Relaxed structures: BaCO3

In BaCO3, one O atom in 18 (4-fold site) was replaced by N, P or S. All runs used one cell of 30 atoms, in which the atoms and the lattice relaxed.

BaCO3 (Imm2), relaxed in r2SCAN (VASP):
{"group": "Imm2", "cell": {"a": 4.129, "b": 7.193, "c": 5.411}, "sites": [["Ba", "2a", 0, 0, 0.0412], ["C", "2b", 0, 0.5, 0.9779], ["O", "2b", 0, 0.5, 0.2151], ["O", "4d", 0, 0.3463, 0.8515]]}

BaCO3 (Imm2), relaxed in SG4 (VASP):
{"group": "Imm2", "cell": {"a": 4.101, "b": 7.176, "c": 5.38}, "sites": [["Ba", "2a", 0, 0, 0.0408], ["C", "2b", 0, 0.5, 0.9782], ["O", "2b", 0, 0.5, 0.217], ["O", "4d", 0, 0.3459, 0.8507]]}

N substituting for O (4-fold site) in BaCO3 (Imm2), 1 in 18, spin-polarized, relaxed in r2SCAN (VASP):
30
Lattice="-8.3069 0 -0.0004 -4.1534 7.1054 -0.3283 -2.077 3.9205 -8.2387" pbc="T T T"
C -6.234 7.496 -8.271
C -10.381 7.576 -8.307
N -10.374 6.346 -7.847
O -6.238 6.3 -7.784
O -10.386 8.506 -7.378
O -6.229 8.476 -7.412
O -8.295 4.006 -6.694
O -4.166 4.01 -6.691
Ba -8.29 7.169 -5.943
Ba -4.171 7.164 -5.95
C -8.303 3.813 -5.421
C -4.158 3.816 -5.418
O -8.325 2.631 -4.89
O -4.136 2.633 -4.89
O -8.291 4.821 -4.596
O -4.17 4.821 -4.593
O -10.388 7.48 -4.174
O -6.226 7.5 -4.156
Ba -6.233 3.496 -3.097
Ba -2.075 3.495 -3.095
C -10.402 7.265 -2.903
C -6.212 7.275 -2.887
O -10.403 6.074 -2.396
O -6.212 6.08 -2.389
O -6.259 1.152 -1.735
O -2.047 1.157 -1.713
O -4.157 3.82 -1.298
O -8.305 3.966 -1.329
Ba -4.152 6.849 -0.557
Ba -8.309 6.92 -0.581

N substituting for O (4-fold site) in BaCO3 (Imm2), 1 in 18, spin-polarized, relaxed in PBEsol (VASP):
30
Lattice="-8.2207 0.0002 -0.0005 -4.1105 7.0664 -0.3087 -2.0557 3.8791 -8.1781" pbc="T T T"
C -6.17 7.44 -8.206
C -10.273 7.498 -8.236
O -6.175 6.248 -7.696
N -10.266 6.286 -7.74
O -6.166 8.433 -7.358
O -10.276 8.451 -7.323
O -8.204 3.944 -6.657
O -4.129 3.957 -6.657
Ba -8.204 7.126 -5.892
Ba -4.127 7.122 -5.899
C -8.213 3.773 -5.379
C -4.119 3.777 -5.379
O -8.233 2.596 -4.826
O -4.097 2.598 -4.833
O -8.2 4.793 -4.566
O -4.131 4.793 -4.561
O -10.281 7.403 -4.146
O -6.161 7.437 -4.126
Ba -6.165 3.487 -3.069
Ba -2.056 3.483 -3.072
C -10.289 7.212 -2.87
C -6.153 7.229 -2.851
O -10.291 6.028 -2.336
O -6.151 6.038 -2.332
O -6.182 1.154 -1.735
O -2.041 1.162 -1.705
O -4.112 3.785 -1.299
O -8.22 3.911 -1.325
Ba -8.224 6.905 -0.561
Ba -4.109 6.843 -0.533

S substituting for O (4-fold site) in BaCO3 (Imm2), 1 in 18, relaxed in r2SCAN (VASP):
30
Lattice="-8.3152 -0.0263 0.0036 -4.1343 7.3502 0.0502 -2.0638 3.6204 -8.1398" pbc="T T T"
C -10.359 7.538 -8.071
C -6.218 7.269 -7.949
S -10.379 5.952 -7.353
O -6.238 6.107 -7.413
O -10.338 8.516 -7.236
O -6.213 8.294 -7.133
O -8.339 3.349 -6.568
O -4.111 3.442 -6.572
Ba -12.472 7.371 -5.513
Ba -8.262 7.366 -5.517
C -8.306 3.539 -5.299
C -4.13 3.584 -5.297
O -8.21 4.715 -4.761
O -4.182 4.746 -4.715
O -8.361 2.525 -4.471
O -4.102 2.543 -4.504
O -10.364 7.44 -3.862
O -6.207 7.321 -3.837
Ba -6.222 3.654 -2.927
Ba -2.072 3.667 -2.91
C -6.24 7.327 -2.552
C -10.351 7.376 -2.579
O -10.374 6.225 -1.968
O -6.184 1.092 -1.894
O -2.127 1.079 -1.923
O -6.244 6.207 -1.886
O -8.306 4.085 -1.195
O -4.138 3.85 -1.086
Ba -4.13 6.916 -0.293
Ba -8.294 7.365 -0.148

S substituting for O (4-fold site) in BaCO3 (Imm2), 1 in 18, relaxed in PBEsol (VASP):
30
Lattice="-8.2196 -0.031 0.0044 -4.0824 7.2983 0.0517 -2.0371 3.5933 -8.0856" pbc="T T T"
C -10.235 7.437 -8.016
C -6.142 7.223 -7.9
O -6.172 6.06 -7.359
S -10.258 5.874 -7.251
O -10.214 8.439 -7.204
O -6.133 8.25 -7.081
O -8.236 3.331 -6.54
O -4.065 3.429 -6.542
Ba -12.322 7.319 -5.476
Ba -8.163 7.313 -5.486
C -8.206 3.518 -5.267
C -4.08 3.566 -5.263
O -8.115 4.693 -4.72
O -4.121 4.727 -4.671
O -4.059 2.52 -4.472
O -8.261 2.499 -4.439
O -6.133 7.274 -3.819
O -10.239 7.388 -3.842
Ba -10.266 3.614 -2.892
Ba -6.148 3.628 -2.911
C -10.223 7.324 -2.555
C -6.166 7.278 -2.531
O -6.12 1.094 -1.868
O -2.094 1.082 -1.897
O -10.235 6.171 -1.941
O -6.182 6.155 -1.864
O -8.207 3.976 -1.202
O -4.086 3.832 -1.093
Ba -4.077 6.873 -0.299
Ba -8.194 7.313 -0.142

S substituting for O (4-fold site) in BaCO3 (Imm2), 1 in 18, relaxed in SG4 (VASP):
30
Lattice="-8.2546 -0.0476 0.0043 -4.0852 7.3123 0.0395 -2.0387 3.6137 -8.1065" pbc="T T T"
C -10.262 7.452 -8.048
C -6.159 7.253 -7.927
O -6.211 6.087 -7.397
S -10.288 5.894 -7.274
O -10.233 8.455 -7.244
O -6.136 8.273 -7.101
O -8.259 3.341 -6.551
O -4.084 3.458 -6.555
Ba -12.357 7.322 -5.491
Ba -8.181 7.32 -5.507
C -8.229 3.521 -5.28
C -4.093 3.582 -5.279
O -8.128 4.692 -4.729
O -4.122 4.737 -4.678
O -8.293 2.501 -4.457
O -4.076 2.531 -4.497
O -10.266 7.376 -3.861
O -6.143 7.288 -3.834
Ba -6.165 3.63 -2.922
Ba -2.053 3.653 -2.908
C -10.249 7.323 -2.575
C -6.18 7.292 -2.548
O -10.284 6.177 -1.953
O -6.117 1.082 -1.888
O -2.115 1.081 -1.905
O -6.19 6.171 -1.881
O -8.235 3.96 -1.211
O -4.094 3.851 -1.095
Ba -4.085 6.884 -0.298
Ba -8.217 7.324 -0.153
